Relaxed structures: SnSb2Te4

In SnSb2Te4, every Sb atom was replaced by Sc, In or Bi. Each began in the structure of SnSb2Te4, and the atoms and the lattice relaxed within its symmetry.

SnSb2Te4 (R-3m), relaxed in r2SCAN+rVV10 (our DFT code):
{"group": "R-3m", "cell": {"a": 4.337, "c": 41.874}, "sites": [["Sb", "6c", 0, 0, 0.4254], ["Sn", "3a", 0, 0, 0], ["Te", "6c", 0, 0, 0.1317], ["Te", "6c", 0, 0, 0.2884]]}

SnSb2Te4 (R-3m), relaxed in rVV10 (our DFT code):
{"group": "R-3m", "cell": {"a": 4.442, "c": 41.841}, "sites": [["Sb", "6c", 0, 0, 0.4273], ["Sn", "3a", 0, 0, 0], ["Te", "6c", 0, 0, 0.1341], ["Te", "6c", 0, 0, 0.2874]]}

SnSb2Te4 (R-3m), relaxed in LDA (CP2K):
{"group": "R-3m", "cell": {"a": 4.317, "c": 40.479}, "sites": [["Sb", "6c", 0, 0, 0.4271], ["Sn", "3a", 0, 0, 0], ["Te", "6c", 0, 0, 0.135], ["Te", "6c", 0, 0, 0.2878]]}

SnSc2Te4 (R-3m), relaxed in r2SCAN+rVV10 (our DFT code):
{"group": "R-3m", "cell": {"a": 4.223, "c": 41.793}, "sites": [["Sc", "6c", 0, 0, 0.4251], ["Sn", "3a", 0, 0, 0], ["Te", "6c", 0, 0, 0.1269], ["Te", "6c", 0, 0, 0.2864]]}

SnIn2Te4 (R-3m), relaxed in r2SCAN+rVV10 (our DFT code):
{"group": "R-3m", "cell": {"a": 4.299, "c": 41.417}, "sites": [["In", "6c", 0, 0, 0.4261], ["Sn", "3a", 0, 0, 0], ["Te", "6c", 0, 0, 0.1279], ["Te", "6c", 0, 0, 0.2887]]}

SnIn2Te4 (R-3m), relaxed in rVV10 (our DFT code):
{"group": "R-3m", "cell": {"a": 4.411, "c": 41.053}, "sites": [["In", "6c", 0, 0, 0.4287], ["Sn", "3a", 0, 0, 0], ["Te", "6c", 0, 0, 0.1316], ["Te", "6c", 0, 0, 0.2876]]}

SnIn2Te4 (R-3m), relaxed in LDA (CP2K):
{"group": "R-3m", "cell": {"a": 4.264, "c": 40.008}, "sites": [["In", "6c", 0, 0, 0.4278], ["Sn", "3a", 0, 0, 0], ["Te", "6c", 0, 0, 0.1311], ["Te", "6c", 0, 0, 0.2882]]}

SnBi2Te4 (R-3m), relaxed in r2SCAN+rVV10 (our DFT code):
{"group": "R-3m", "cell": {"a": 4.416, "c": 42.348}, "sites": [["Bi", "6c", 0, 0, 0.4254], ["Sn", "3a", 0, 0, 0], ["Te", "6c", 0, 0, 0.1321], ["Te", "6c", 0, 0, 0.2897]]}

SnBi2Te4 (R-3m), relaxed in rVV10 (our DFT code):
{"group": "R-3m", "cell": {"a": 4.512, "c": 42.261}, "sites": [["Bi", "6c", 0, 0, 0.4272], ["Sn", "3a", 0, 0, 0], ["Te", "6c", 0, 0, 0.1345], ["Te", "6c", 0, 0, 0.2886]]}
